Relaxed structures: PbHfO2S

Hydrostatic pressure was applied to PbHfO2S. The atoms and the lattice relaxed at each pressure.

PbHfO2S (P4/mmm), unstable to distortion according to a learned potential, relaxed in PBE (Quantum ESPRESSO):
{"group": "P4/mmm", "cell": {"a": 4.128, "c": 5.2}, "sites": [["Hf", "1a", 0, 0, 0], ["O", "2f", 0, 0.5, 0], ["Pb", "1d", 0.5, 0.5, 0.5], ["S", "1b", 0, 0, 0.5]]}

PbHfO2S (P4/mmm), at 3 GPa, relaxed in PBE (Quantum ESPRESSO):
{"group": "P4/mmm", "cell": {"a": 4.104, "c": 5.127}, "sites": [["Hf", "1a", 0, 0, 0], ["O", "2f", 0, 0.5, 0], ["Pb", "1d", 0.5, 0.5, 0.5], ["S", "1b", 0, 0, 0.5]]}

PbHfO2S (P4/mmm), at 6 GPa, relaxed in PBE (Quantum ESPRESSO):
{"group": "P4/mmm", "cell": {"a": 4.081, "c": 5.066}, "sites": [["Hf", "1a", 0, 0, 0], ["O", "2f", 0, 0.5, 0], ["Pb", "1d", 0.5, 0.5, 0.5], ["S", "1b", 0, 0, 0.5]]}

PbHfO2S (P4/mmm), at 12 GPa, relaxed in PBE (Quantum ESPRESSO):
{"group": "P4/mmm", "cell": {"a": 4.041, "c": 4.967}, "sites": [["Hf", "1a", 0, 0, 0], ["O", "2f", 0, 0.5, 0], ["Pb", "1d", 0.5, 0.5, 0.5], ["S", "1b", 0, 0, 0.5]]}
